Relaxed structures: MoSi2

Hydrostatic pressure was applied to MoSi2. The atoms and the lattice relaxed at each pressure.

MoSi2 (I4/mmm), at 4 GPa, relaxed in PBEsol (Quantum ESPRESSO):
{"group": "I4/mmm", "cell": {"a": 3.169, "c": 7.779}, "sites": [["Mo", "2a", 0, 0, 0], ["Si", "4e", 0, 0, 0.3348]]}

MoSi2 (I4/mmm), at 8 GPa, relaxed in PBEsol (Quantum ESPRESSO):
{"group": "I4/mmm", "cell": {"a": 3.15, "c": 7.743}, "sites": [["Mo", "2a", 0, 0, 0], ["Si", "4e", 0, 0, 0.3345]]}

MoSi2 (I4/mmm), at 16 GPa, relaxed in PBEsol (Quantum ESPRESSO):
{"group": "I4/mmm", "cell": {"a": 3.117, "c": 7.678}, "sites": [["Mo", "2a", 0, 0, 0], ["Si", "4e", 0, 0, 0.3341]]}
